Relaxed structures: MgScGe2

Films of MgScGe2 with (010) faces were cut to different thicknesses. Each has the bulk's composition, and bare surfaces. Indices refer to the conventional cell of the ordered crystal (Amm2). The in-plane lattice was held at the bulk's, and all atoms relaxed.

The (010) surface of MgScGe2 (Amm2), 4.0 Å film, relaxed in PBEsol (GPAW):
8
Lattice="9.9744 0 0 0 3.7462 0 0 0 15.0204" pbc="T T F"
Ge 0.857 0 6.258
Ge 9.197 1.873 6.521
Mg 6.344 1.873 6.569
Sc 3.551 0 6.712
Sc 8.538 0 8.309
Mg 1.356 1.873 8.451
Ge 4.21 1.873 8.499
Ge 5.844 0 8.763

The (010) surface of MgScGe2 (Amm2), 6.1 Å film, relaxed in PBEsol (GPAW):
12
Lattice="9.9744 0 0 0 3.7462 0 0 0 17.0408" pbc="T T F"
Ge 0.832 0 6.357
Mg 6.409 1.873 6.476
Ge 9.202 1.873 6.454
Sc 3.625 0 6.655
Ge 5.87 0 8.52
Sc 8.644 0 8.52
Mg 1.245 1.873 8.52
Ge 3.951 1.873 8.52
Sc 3.625 0 10.386
Mg 6.409 1.873 10.565
Ge 9.202 1.873 10.587
Ge 0.832 0 10.683

The (010) surface of MgScGe2 (Amm2), 8.1 Å film, relaxed in PBEsol (GPAW):
16
Lattice="9.9744 0 0 0 3.7462 0 0 0 19.0613" pbc="T T F"
Mg 6.395 1.873 6.284
Ge 0.854 0 6.417
Ge 9.22 1.873 6.495
Sc 3.677 0 6.575
Ge 5.841 0 8.397
Ge 4.002 1.873 8.49
Sc 8.598 0 8.575
Mg 1.311 1.873 8.573
Sc 3.611 0 10.486
Mg 6.298 1.873 10.488
Ge 8.989 1.873 10.571
Ge 0.854 0 10.664
Sc 8.664 0 12.486
Ge 5.841 0 12.645
Ge 4.233 1.873 12.566
Mg 1.407 1.873 12.777
